Crystal record: PbFeCO2 (P4/mmm)

This crystal was derived from SrFeCO2 (P4/mmm; itself made from SrFeO3 by substitution) by replacing Sr by Pb.

How was it computed?
The geometry is from PBE (GPAW, 800 eV cutoff) under symmetry constraints. Single-point runs followed with LAK (VASP). Values from the machine-learned potential SevenNet-0 and rev-vdW-DF2 (VASP) follow a separate relaxation.

Computing times, on virtual CPUs of a shared server
Method | k-points | One run
PBE (GPAW) | 9×9×10 | 1.8 min on 4 CPUs
rev-vdW-DF2 (VASP) | 9×9×10 | not given
LAK (VASP) | 9×9×10 | not given
SevenNet-0 | n/a | under 1 s on 1 CPU
One run is the wall time to compute the 5-atom cell from scratch, at fixed geometry with those k-points, plus any analysis of its bands, orbitals and charges, which differs between methods.

A machine-learned potential finds that this structure, once disturbed, distorts and gains at least 376 meV per atom. The density of states is a broadened average over interpolated bands, and can be 20% or more from the value at the Fermi level itself. The formation energy's elemental references include diamond-cubic C. Bulk PbFeCO2 was computed with parallel spins. At its relaxed geometry under PBE, one antiparallel start ends about 170 meV per magnetic atom higher, and no other order was tried.

Where are the atoms?
Tetragonal, P4/mmm (No. 123), with a = 4.009 Å, c = 3.749 Å
C 1c (1/2, 1/2, 0)
O 2e (0, 1/2, 1/2)
Fe 1d (1/2, 1/2, 1/2)
Pb 1a (0, 0, 0)

What is known of its stability?
At 0 K, SevenNet-0 finds it unstable, with imaginary vibration at the zone centre (down to 147i cm⁻¹).

What does the calculation predict?
Formation energy (eV/atom): PBE gives 0.011, rev-vdW-DF2 gives −0.169
Spin moment per atom (μB): PBE gives 0.32, LAK gives 0.38, rev-vdW-DF2 gives 0.31
Volume per atom (Å³): PBE gives 12.05, SevenNet-0 gives 11.87, rev-vdW-DF2 gives 11.74
Bulk modulus (GPa): SevenNet-0 gives 92
Density of states at E_F (states/eV per atom): PBE gives 0.38, LAK gives 0.13, rev-vdW-DF2 gives 0.42

It has no band gap in PBE.